Magnetic moments of DyCo6In6 (P6/mmm)

The starting structure is that of HoMn6Sn6 (P6/mmm), with Ho replaced by Dy, Mn replaced by Co, and Sn replaced by In.

Method
VASP relaxed the atoms and the lattice in PBE, with PBE PAW potentials (Co, In_d, Dy_3), a 520 eV cutoff, Gaussian smearing of 0.1 eV and 6×6×2 k-points along the computed cell's own vectors. The spins are collinear and spin–orbit coupling is left out, so no moment has an orbital part. An atom's moment is the part within a sphere round it, so the atoms' moments needn't add up to the cell's. In a test, such moments on V to Ni lay typically 0.2 to 0.4 μB from measured ordered moments. In a test, a search of spin orders like the one below ended with antiparallel spins for three in four known antiferromagnets, and with parallel ones for seven in eight ferromagnets.

Computing times, on virtual CPUs of a shared Intel Xeon server
Method | k-points | Work | Runs | Total CPU time
PBE (VASP) | 6×6×2 | 1 cell of 26 atoms, relaxed | 7 | 6.5 h
A total includes any relaxation, mostly from another method's geometry, and further runs for band edges, spin states, other properties or references, whose cells and meshes can differ.

The 4f electrons of Dy are frozen in the core, as in Dy³⁺, so no computed moment includes theirs. By Hund's rules the free ion has 10 μB, from spin and orbit together, and a crystal's field can lower that. The PBE formation energy is against the pure elements, each relaxed by the same method, and has no fitted corrections. In a test on known compounds, such values lay typically 0.05 eV per atom from measured enthalpies, and over 0.18 in one case of ten. It doesn't show whether the crystal is stable against other compounds.

Results
Property | Method and value
Net spin moment of the 26-atom cell, without the 4f electrons of Dy | PBE gives 0.00 μB
Formation energy | PBE gives 0.010 eV/atom
Volume | PBE gives 17.00 Å³ per atom

In PBE the state given has antiparallel spins that cancel, and no gap or one of under 0.1 eV. Its spins started with sizes of 2.5 μB on Co. The cell was doubled to hold this order. The crystal was first relaxed from a start with parallel spins, and two other patterns of signs were then tried at that geometry. The lower lay 4 meV per atom of Co below the first state, so it was relaxed in its turn and is the one given. The first had parallel spins, with a net moment of 14.16 μB for this cell. So small a difference leaves the true order open. The relaxation kept the symmetry of the atoms and their starting spins. Any distortions of under 0.02 Å were then averaged out.

Structure
The crystal is hexagonal (P6/mmm). Its 26-atom cell in JSON:
{"lattice_angstrom": [[5.3088, 0.0, 0.0], [-2.6544, 4.5975, 0.0], [0.0, 0.0, 18.1064]], "species": ["Co", "Co", "Co", "Co", "Co", "Co", "Co", "Co", "Co", "Co", "Co", "Co", "In", "In", "In", "In", "In", "In", "In", "In", "In", "In", "In", "In", "Dy", "Dy"], "fractional": [[0.0, 0.5, 0.378], [0.0, 0.5, 0.122], [0.5, 0.5, 0.122], [0.5, 0.0, 0.122], [0.5, 0.5, 0.378], [0.5, 0.0, 0.378], [0.0, 0.5, 0.878], [0.0, 0.5, 0.622], [0.5, 0.5, 0.622], [0.5, 0.0, 0.622], [0.5, 0.5, 0.878], [0.5, 0.0, 0.878], [0.0, 0.0, 0.3324], [0.3333, 0.6667, 0.25], [0.6667, 0.3333, 0.0], [0.3333, 0.6667, 0.0], [0.0, 0.0, 0.1676], [0.6667, 0.3333, 0.25], [0.0, 0.0, 0.8324], [0.3333, 0.6667, 0.75], [0.6667, 0.3333, 0.5], [0.3333, 0.6667, 0.5], [0.0, 0.0, 0.6676], [0.6667, 0.3333, 0.75], [0.0, 0.0, 0.0], [0.0, 0.0, 0.5]]}

Spin moments in μB, without the 4f electrons of Dy, in the same order of atoms:
PBE: 1.33 −1.33 −1.33 −1.33 1.33 1.33 −1.33 1.33 1.33 1.33 −1.33 −1.33 −0.04 0.00 0.03 0.03 0.04 0.00 0.04 0.00 −0.03 −0.03 −0.04 0.00 0.04 −0.04